Relaxed structures: SnP3

In SnP3, every Sn atom was replaced by Ge or In. Each began in the structure of SnP3, and the atoms and the lattice relaxed within its symmetry.

SnP3 (R-3m), relaxed in PBE+rVV10L (VASP):
{"group": "R-3m", "cell": {"a": 7.434, "c": 10.544}, "sites": [["P", "18h", 0.0282, 0.5141, 0.7175], ["Sn", "6c", 0, 0, 0.256]]}

SnP3 (R-3m), relaxed in WC (SIESTA):
{"group": "R-3m", "cell": {"a": 7.443, "c": 10.234}, "sites": [["P", "18h", 0.0283, 0.5142, 0.721], ["Sn", "6c", 0, 0, 0.2598]]}

GeP3 (R-3m), relaxed in PBEsol (our DFT code):
{"group": "R-3m", "cell": {"a": 7.043, "c": 9.516}, "sites": [["Ge", "6c", 0, 0, 0.2638], ["P", "18h", 0.0165, 0.5082, 0.7257]]}

GeP3 (R-3m), relaxed in PBE+rVV10L (VASP):
{"group": "R-3m", "cell": {"a": 7.112, "c": 9.8}, "sites": [["Ge", "6c", 0, 0, 0.2629], ["P", "18h", 0.0176, 0.5088, 0.7229]]}

GeP3 (R-3m), relaxed in r2SCAN (our DFT code):
{"group": "R-3m", "cell": {"a": 7.056, "c": 10.169}, "sites": [["Ge", "6c", 0, 0, 0.2644], ["P", "18h", 0.0152, 0.5076, 0.7189]]}

GeP3 (R-3m), relaxed in WC (SIESTA):
{"group": "R-3m", "cell": {"a": 7.096, "c": 9.618}, "sites": [["Ge", "6c", 0, 0, 0.2645], ["P", "18h", 0.0167, 0.5084, 0.7258]]}

InP3 (R-3m), relaxed in PBEsol (our DFT code):
{"group": "R-3m", "cell": {"a": 7.432, "c": 9.818}, "sites": [["In", "6c", 0, 0, 0.2744], ["P", "18h", 0.0354, 0.5177, 0.723]]}

InP3 (R-3m), relaxed in PBE+rVV10L (VASP):
{"group": "R-3m", "cell": {"a": 7.493, "c": 10.007}, "sites": [["In", "6c", 0, 0, 0.2738], ["P", "18h", 0.0363, 0.5181, 0.7216]]}

InP3 (R-3m), relaxed in WC (SIESTA):
{"group": "R-3m", "cell": {"a": 7.473, "c": 9.851}, "sites": [["In", "6c", 0, 0, 0.2744], ["P", "18h", 0.0348, 0.5174, 0.7237]]}

GeP3 (R-3m), held on the lattice of SnP3, relaxed in PBEsol (our DFT code):
{"group": "R-3m", "cell": {"a": 7.389, "c": 10.233}, "sites": [["Ge", "6c", 0, 0, 0.264], ["P", "18h", 0.023, 0.5115, 0.7181]]}

GeP3 (R-3m), held on the lattice of SnP3, relaxed in PBE+rVV10L (VASP):
{"group": "R-3m", "cell": {"a": 7.434, "c": 10.544}, "sites": [["Ge", "6c", 0, 0, 0.2645], ["P", "18h", 0.0235, 0.5117, 0.7162]]}

GeP3 (R-3m), held on the lattice of SnP3, relaxed in r2SCAN (our DFT code):
{"group": "R-3m", "cell": {"a": 7.403, "c": 10.754}, "sites": [["Ge", "6c", 0, 0, 0.2669], ["P", "18h", 0.0216, 0.5108, 0.7139]]}

GeP3 (R-3m), held on the lattice of SnP3, relaxed in WC (SIESTA):
{"group": "R-3m", "cell": {"a": 7.444, "c": 10.231}, "sites": [["Ge", "6c", 0, 0, 0.2646], ["P", "18h", 0.0231, 0.5116, 0.7192]]}
